Trigonal InSbO3 from first principles

The starting structure is a calculated one from the Open Quantum Materials Database.

How was it computed?
The geometry is from r2SCAN (VASP, 520 eV cutoff) under symmetry constraints. Single-point runs followed with the hybrid HSE06 (VASP).

Computing times, on virtual CPUs of a shared Intel Xeon server
Method | k-points | One run
r2SCAN (VASP) | 6×6×6 | 51 s on 1 CPU
mBJ (VASP) | 6×6×6 | 54 s on 1 CPU
LMBJ (VASP) | 6×6×6 | 57 s on 1 CPU
M06-HF (VASP) | 4×4×4 | 7.3 min on 2 CPUs
HSE06 (VASP) | 4×4×4 | 4.2 min on 2 CPUs
HSE06+BSE (VASP) | 9×9×9 | 38 min on 16 CPUs
One run is the wall time to compute the 5-atom cell from scratch, at fixed geometry with those k-points, plus any analysis of its bands, orbitals and charges, which differs between methods. The time of a method with +BSE in its name includes its semilocal bands and screening, but not the run whose gap it borrows.

Spin-orbit coupling is left out of the gap, though the crystal holds Sb. A mobility here is the drift mobility that phonons alone allow, with no impurities, defects or alloy disorder; a Hall mobility can be 0.6 to 2 times that. It is from the Boltzmann equation at the r2SCAN geometry, with bands fitted to a separate HSE06 run and spin–orbit coupling added. The phonons and couplings are PBEsol's, as the program for them takes no meta-GGA. The phonons are adjusted to match the speeds of sound and zone-centre vibrations of r2SCAN (VASP), and PBEsol's permittivity is lowered by a rule tuned to measured ones. In tests with r2SCAN the mobility was 0.7 to 1.2 times the highest measured one for the purest crystals (Si, Ge, GaAs and InP). Across 33 crystals this ratio was typically 1.3, as it was with PBEsol, and between 0.8 and 5 in four cases out of five. A change of under about 10% can be numerical.

What does the calculation predict?
Band gap (eV): r2SCAN gives 3.44, HSE06 gives 4.19
Formation energy (eV/atom): r2SCAN gives −1.598
Volume per atom (Å³): r2SCAN gives 15.83
Electron mobility at 300 K (mean over directions), in cm²/(V s): r2SCAN gives 54.5

In r2SCAN the gap is indirect; the valence edge is mainly O p; the conduction edge is mainly In s. M06-HF typically makes a semiconductor's gap 4.5 eV too wide. The hybrid M06-HF in the program VASP disagrees on the band gap, giving 11.04 eV. Excitons were added by the Bethe-Salpeter equation (HSE06+BSE, in VASP), on PBEsol bands moved rigidly to the gap of HSE06. In tests, such excitons' binding energies lay up to 35% above those of published calculations. The ions are held still. In a polar crystal their screening weakens the real binding, at times severalfold if it is well under 1 eV. The equation's k-mesh and limited bands can put its refractive index 5% off, or 10% near the absorption edge. HSE06's gap is often 1 to 3 eV too narrow in a wide-gap crystal, and about 1 eV in a thin film, which puts the excitons too low by as much, and an index up to 15% too high. In HSE06+BSE, the lowest direct exciton's binding energy is 0.37 eV and the mean refractive index at 589 nm is 2.20. The binding energy counts from the smallest direct gap, and that exciton is dark or weak.

What is known of its stability?
At 0 K, r2SCAN finds no imaginary vibration at the zone centre, though the machine-learned potential MACE-MPA-0 finds it unstable, with imaginary vibration in a supercell of 40 atoms (down to 70i cm⁻¹).

Where are the atoms?
The crystal is trigonal (R3m). Its primitive cell in extended XYZ format, in Å:
5
Lattice="2.9833 1.7224 2.5665 -2.9833 1.7224 2.5665 0 -3.4448 2.5665" pbc="T T T"
O -1.324 0.764 1.722
O 0 -1.528 1.722
O 1.324 0.764 1.722
In 0 0 0.006
Sb 0 0 3.011